Relaxed structures: Ga2AlAs3

Biaxial strain was applied to Ga2AlAs3 in the (001) plane. Positive strain is tensile. The atoms and the rest of the lattice relaxed, so that the only stress is the imposed one.

Ga2AlAs3 (Imm2), -1.6% biaxial strain in the (001) plane, relaxed in PBEsol (GPAW):
{"group": "Imm2", "cell": {"a": 3.963, "b": 11.88, "c": 5.767}, "sites": [["Al", "2a", 0, 0, 0.9991], ["As", "2b", 0, 0.5, 0.2506], ["As", "4d", 0, 0.1662, 0.2499], ["Ga", "4d", 0, 0.3331, 0.0003]]}

Ga2AlAs3 (Imm2), -0.8% biaxial strain in the (001) plane, relaxed in PBEsol (GPAW):
{"group": "Imm2", "cell": {"a": 3.995, "b": 11.977, "c": 5.724}, "sites": [["Al", "2a", 0, 0, 0.9992], ["As", "2b", 0, 0.5, 0.2508], ["As", "4d", 0, 0.1662, 0.2498], ["Ga", "4d", 0, 0.3332, 0.0002]]}

Ga2AlAs3 (Imm2), +0.8% biaxial strain in the (001) plane, relaxed in PBEsol (GPAW):
{"group": "Imm2", "cell": {"a": 4.059, "b": 12.17, "c": 5.636}, "sites": [["Al", "2a", 0, 0, 0.9993], ["As", "2b", 0, 0.5, 0.2513], ["As", "4d", 0, 0.1664, 0.2496], ["Ga", "4d", 0, 0.3333, 0.0001]]}

Ga2AlAs3 (Imm2), +1.6% biaxial strain in the (001) plane, relaxed in PBEsol (GPAW):
{"group": "Imm2", "cell": {"a": 4.092, "b": 12.267, "c": 5.591}, "sites": [["Al", "2a", 0, 0, 0.9994], ["As", "2b", 0, 0.5, 0.2515], ["As", "4d", 0, 0.1664, 0.2494], ["Ga", "4d", 0, 0.3333, 0.0001]]}

Ga2AlAs3 (Imm2), +1.6% biaxial strain in the (001) plane, other dimensions held, relaxed in PBEsol (GPAW):
{"group": "Imm2", "cell": {"a": 4.092, "b": 12.267, "c": 5.678}, "sites": [["Al", "2a", 0, 0, 0.9993], ["As", "2b", 0, 0.5, 0.2513], ["As", "4d", 0, 0.1664, 0.2496], ["Ga", "4d", 0, 0.3333, 0.0001]]}
